Relaxed structures: ScGaAl2O6

In ScGaAl2O6, every Sc atom was replaced by Y or In. Each began in the structure of ScGaAl2O6, and the atoms and the lattice relaxed within its symmetry.

YGaAl2O6 (R3), held on the lattice of ScGaAl2O6, relaxed in PBEsol (VASP):
{"group": "R3", "cell": {"a": 4.987, "c": 13.354}, "sites": [["Al", "3a", 0, 0, 0.1503], ["Al", "3a", 0, 0, 0.3552], ["Ga", "3a", 0, 0, 0.8465], ["O", "9b", 0.0126, 0.3336, 0.4228], ["O", "9b", 0.0926, 0.7302, 0.9187], ["Y", "3a", 0, 0, 0.6236]]}
